Crystal record: Ca4YScSe6 (C2/m)

This crystal was built from Ca2LaSe3 (Immm) by replacing La by Sc, then replacing 50% of the Sc by Y in an ordered pattern.

How was it computed?
Our DFT code relaxed the cell in r2SCAN, with our DFT code's soft PAW datasets, plane waves to 500 eV, Gaussian smearing of 0.1 eV. A copy was also relaxed with the hybrid HSE06 (our DFT code), PBEsol (our DFT code) and the machine-learned potential MACE-MPA-0.

Computing times, on virtual CPUs of a shared AMD EPYC server
Method | k-points | One run
r2SCAN (our DFT code) | 6×5×6 | 2.3 min on 1 CPU
PBEsol (our DFT code) | 6×5×6 | 96 s on 1 CPU
r2SCAN (our DFT code, second run) | 6×5×6 | 95 s on 1 CPU
r2SCAN-L (VASP) | 6×5×6 | not given
HSEsol (our DFT code) | 6×5×6 | 62 s on 12 CPUs
HSE06 (our DFT code) | 6×5×6 | 73 s on 12 CPUs
MACE-MPA-0 | n/a | under 1 s on 1 CPU
One run is the wall time to compute the 12-atom cell from scratch, at fixed geometry with those k-points, plus any analysis of its bands, orbitals and charges, which differs between methods.

HSE06 tends to make a metal's bands too wide and its moments too large, so a GGA is often nearer to measurement. The density of states is a broadened average over interpolated bands, and can be 20% or more from the value at the Fermi level itself.

What does the calculation predict?
Property | r2SCAN | HSE06 | PBEsol | MACE-MPA-0
Formation energy (eV/atom) | −2.155 | −2.048 | −1.929 | −1.886
Volume per atom (Å³) | 24.44 | 24.35 | 23.56 | 24.80
Bulk modulus (GPa) | n/a | n/a | 62 | 56
Density of states within 0.4 eV of E_F (states/eV per atom) | 0.38 | 0.31 | 0.36 | n/a
Shear modulus (GPa) | n/a | n/a | 41 | 37
Debye temperature from elasticity (K) | n/a | n/a | 346 | 333

It has no band gap in r2SCAN, and the states at the Fermi level are mainly Sc d and Y d. It has none in HSEsol or HSE06 either.

What is known of its stability?
At 0 K, r2SCAN finds no imaginary vibration at the zone centre.

Where are the atoms?
data_Ca4YScSe6
_symmetry_space_group_name_H-M 'C2/m'
_symmetry_Int_Tables_number 12
_cell_length_a 7.099
_cell_length_b 12.363
_cell_length_c 7.098
_cell_angle_alpha 90
_cell_angle_beta 109.65
_cell_angle_gamma 90
loop_
_atom_site_label
_atom_site_fract_x
_atom_site_fract_y
_atom_site_fract_z
Ca1 0 0.1675 0.5
Ca2 0 0.3305 0
Se1 0.7449 0 0.2529
Se2 0.2557 0.16 0.2553
Y1 0 0 0
Sc1 0 0.5 0.5